Computed properties of ZnHg3STe3 (Pmm2)

ZnHg3STe3 was built from Hg4STe3 (Pmm2; itself made from Hg2SSe by substitution) by replacing 25% of the Hg by Zn in an ordered pattern.

How was it computed?
PBEsol: plane-wave DFT, gave the structure
SevenNet-l3i5: machine-learned potential, relaxed for itself

Computing times, on virtual CPUs of a shared Intel Xeon (Granite Rapids) server
Method | k-points | One run
PBEsol | 6×3×5 | 2.4 min on 1 CPU
SevenNet-l3i5 | n/a | under 1 s on 1 CPU
One run is the wall time to compute the 8-atom cell from scratch, at fixed geometry with those k-points, plus any analysis of its bands, orbitals and charges, which differs between methods.

The formation energy's elemental references include the S8 molecule.

Where are the atoms?
data_ZnHg3STe3
_symmetry_space_group_name_H-M 'Pmm2'
_symmetry_Int_Tables_number 25
_cell_length_a 4.408
_cell_length_b 8.82
_cell_length_c 6.245
_cell_angle_alpha 90
_cell_angle_beta 90
_cell_angle_gamma 90
loop_
_atom_site_label
_atom_site_fract_x
_atom_site_fract_y
_atom_site_fract_z
S1 0.5 0.5 0.9918
Te1 0.5 0 0.0289
Te2 0 0.2492 0.4885
Zn1 0 0 0.2633
Hg1 0.5 0.2585 0.7641
Hg2 0 0.5 0.2108

Zn has 4 Te at 2.61 to 2.65 Å.

What does the calculation predict?
Property | Method and value
Formation energy (eV/atom) | PBEsol gives −0.211, SevenNet-l3i5 gives −0.225
Volume per atom (Å³) | PBEsol gives 30.35, SevenNet-l3i5 gives 32.36
Bulk modulus (GPa) | PBEsol gives 48, SevenNet-l3i5 gives 39

It has no band gap in PBEsol.

What is known of its stability?
At 0 K, PBEsol finds no imaginary vibration at the zone centre. Its PBEsol energy of mixing from Hg4STe3 and Zn4STe3 in the Pmm2 structure is +14 meV/atom.